Crystal record: Ta2MoS4Se2 (P3m1)

The starting structure is a calculated one from the Alexandria database (agm004562585).

VASP relaxed the cell in r2SCAN+D3(BJ), with PBE PAW potentials (S, Se, Mo_sv, Ta_pv), a 450 eV cutoff, Gaussian smearing of 0.1 eV. That geometry also served for the hybrid HSE06+D3(BJ) (VASP). A copy was also relaxed with BEEF-vdW (VASP).

Computing times, on virtual CPUs of a shared Intel Xeon server
Method | k-points | One run
r2SCAN+D3(BJ) (VASP) | 10×10×2 | not given
r2SCAN+D3(BJ) (GPAW) | 10×10×2 | 9.1 min on 8 CPUs
BEEF-vdW (VASP) | 10×10×2 | not given
r2SCAN+rVV10 (VASP) | 10×10×2 | not given
HSE06+D3(BJ) (VASP) | 10×10×2 | not given
One run is the wall time to compute the 9-atom cell from scratch, at fixed geometry with those k-points, plus any analysis of its bands, orbitals and charges, which differs between methods. HSE06+D3(BJ) (VASP) takes its exact exchange from every second k-point along each axis.

A machine-learned potential finds that this structure, once disturbed, distorts and gains at least 13 meV per atom. The formation energy's elemental references include the S8 molecule. HSE06+D3(BJ) tends to make a metal's bands too wide and its moments too large, so a GGA is often nearer to measurement. BEEF-vdW is a GGA with nonlocal correlation for dispersion forces, fitted with surface chemistry in mind. The density of states is a broadened average over interpolated bands, and can be 20% or more from the value at the Fermi level itself.

Trigonal, P3m1 (No. 156), with a = 3.315 Å, c = 19.235 Å
S 1a (0, 0, 0.2403), 1a (0, 0, 0.4019), 1b (1/3, 2/3, 0.0830), 1b (1/3, 2/3, 0.9214)
Se 1b (1/3, 2/3, 0.5627), 1b (1/3, 2/3, 0.7344)
Mo 1a (0, 0, 0.6486)
Ta 1a (0, 0, 0.0022), 1b (1/3, 2/3, 0.3210)

Formation energy (eV/atom): r2SCAN+D3(BJ) gives −1.081
Volume per atom (Å³): r2SCAN+D3(BJ) gives 20.34, BEEF-vdW gives 21.90
Density of states at E_F (states/eV per atom): r2SCAN+D3(BJ) gives 0.57, HSE06+D3(BJ) gives 0.43, BEEF-vdW gives 0.63

It has no band gap in r2SCAN+D3(BJ), and the states at the Fermi level are mainly Ta d. It has none in HSE06+D3(BJ) either.